Computed properties of MgZn2SeTe2 (P3m1)

This crystal was built from MgCd2SeTe2 (P3m1; itself made from CdTe by substitution) by replacing Cd by Zn.

Method
The geometry is from PBE (VASP, 450 eV cutoff) under symmetry constraints. Single-point runs followed with G0W0@PBE (VASP). Values from the machine-learned potential PET-MAD-S 1.6 and r2SCAN (VASP) follow a separate relaxation.

Computing times, on virtual CPUs of a shared server
Method | k-points | One run
PBE (VASP) | 6×6×2 | 52 s on 1 CPU
r2SCAN (VASP) | 6×6×2 | 1.9 min on 2 CPUs
HSE06 (VASP) | 4×4×1 | 2.4 min on 1 CPU
G0W0@PBE (VASP) | 3×3×1 | 13 min on 12 CPUs
PET-MAD-S 1.6 | n/a | under 1 s on 1 CPU
One run is the wall time to compute the 6-atom cell from scratch, at fixed geometry with those k-points, plus any analysis of its bands, orbitals and charges, which differs between methods.

The G0W0@PBE gap is rough, as its k-mesh is coarse. Spin-orbit coupling is left out of the properties listed below, though the crystal holds Te.

Properties
Property | Method and value
Band gap (eV) | PBE gives 0.55, G0W0@PBE gives 1.32, r2SCAN gives 1.07
Formation energy (eV/atom) | PBE gives −0.645, PET-MAD-S 1.6 gives −0.807
Volume per atom (Å³) | PBE gives 28.95, PET-MAD-S 1.6 gives 28.06, r2SCAN gives 28.05
Bulk modulus (GPa) | PBE gives 42, PET-MAD-S 1.6 gives 44
Harmonic-mean electron mass (m_e) | PBE gives 0.096
Harmonic-mean hole mass (m_e) | PBE gives 0.24

In PBE the gap is direct; the valence edge is mainly Te p; the conduction edge is mainly Zn s and Se s.

Stability
At 0 K, PBE finds no imaginary vibration at the zone centre.

Structure
data_MgZn2SeTe2
_symmetry_space_group_name_H-M 'P3m1'
_symmetry_Int_Tables_number 156
_cell_length_a 4.336
_cell_length_b 4.336
_cell_length_c 10.667
_cell_angle_alpha 90
_cell_angle_beta 90
_cell_angle_gamma 120
loop_
_atom_site_label
_atom_site_fract_x
_atom_site_fract_y
_atom_site_fract_z
Mg1 0.6667 0.3333 0.3494
Se1 0.6667 0.3333 0.5924
Zn1 0 0 0.9948
Zn2 0.3333 0.6667 0.6597
Te1 0 0 0.2442
Te2 0.3333 0.6667 0.9096

Mg has 1 Se at 2.59 and 3 Te at 2.74 Å.